Crystal record: TiCoNi2Al4 (P4/mmm)

The starting structure is that of NiAl (Pm-3m), with 1/4 of the Ni replaced by Co and 1/4 of the Ni replaced by Ti in one ordered arrangement.

Method
VASP relaxed the cell in r2SCAN, with PBE PAW potentials (Al, Ti_sv, Co, Ni), a 450 eV cutoff, Gaussian smearing of 0.1 eV. That geometry also served for the hybrid HSE06 (VASP) and RPA@r2SCAN (VASP).

Computing times, on virtual CPUs of a shared Intel Xeon server
Method | k-points | One run
r2SCAN (VASP) | 9×9×6 | not given
r2SCAN (GPAW) | 9×9×6 | 2.2 min on 8 CPUs
r2SCAN+SOC (VASP) | 9×9×6 | not given
LAK (VASP) | 9×9×6 | not given
MS-B86bl (VASP) | 9×9×6 | not given
HSE06 (VASP) | 8×8×6 | not given
HSEsol (VASP) | 8×8×6 | not given
RPA@r2SCAN (VASP) | n/a | not given
PBEsol+DMFT (w2dynamics) | 10×10×6 | not given
One run is the wall time to compute the 8-atom cell from scratch, at fixed geometry with those k-points, plus any analysis of its bands, orbitals and charges, which differs between methods. HSE06 (VASP) takes its exact exchange from every second k-point along each axis. HSEsol (VASP) takes its exact exchange from every second k-point along each axis. The RPA's time for a cell covers about twenty starts of its program, on the primitive cell and several k-meshes, which count as one run. DMFT's k-points and times are for primitive cells, which can have fewer atoms, and one run covers its bands and all the iterations of its loop.

The properties listed below are for a state with no moment on Co or Ni. The RPA's numerical error is about 5 meV per atom in a crystal with a clear gap and 15 in one without, or at times three times that, so it doesn't resolve smaller differences. Its formation energies count from magnetic elements whose own energies can be 0.1 to 0.2 eV per atom off. HSE06 tends to make a metal's bands too wide and its moments too large, so a GGA is often nearer to measurement. The density of states is a broadened average over interpolated bands, and can be 20% or more from the value at the Fermi level itself.

Structure
The crystal is tetragonal (P4/mmm). Its primitive cell in fractional coordinates:
a, b, c = 3.951, 3.951, 6.517 Å; α, β, γ = 90°, 90°, 90°
Al 0.5 0 0.7271
Al 0 0.5 0.7271
Al 0.5 0 0.2729
Al 0 0.5 0.2729
Ti 0.5 0.5 0
Co 0 0 0
Ni 0 0 0.5
Ni 0.5 0.5 0.5

Properties
Property | Method and value
Formation energy (eV/atom) | r2SCAN gives −0.506, RPA@r2SCAN gives −0.459
Volume per atom (Å³) | r2SCAN gives 12.72
Density of states at E_F (states/eV per atom) | r2SCAN gives 0.49, HSE06 gives 0.25

It has no band gap in r2SCAN, and the states at the Fermi level are mainly Co d, Ti d and Ni d. It has none in HSE06 or HSEsol either. The force field EAM has no result, as it relaxes the crystal to another structure. Dynamical mean-field theory (PBEsol+DMFT in w2dynamics; U = 7.3 eV and J = 0.88 eV on Co d; U = 8.5 eV and J = 0.93 eV on Ni d; U = 3.7 eV and J = 0.57 eV on Ti d) describes the paramagnet at 600 K. Such results depend on U and J. The paramagnet is a Fermi liquid. It has a mass enhancement of 1.3 and no large unscreened d moment.

Stability
At 0 K, the machine-learned potential PET-OMat-S finds no imaginary vibration in a supercell of 64 atoms.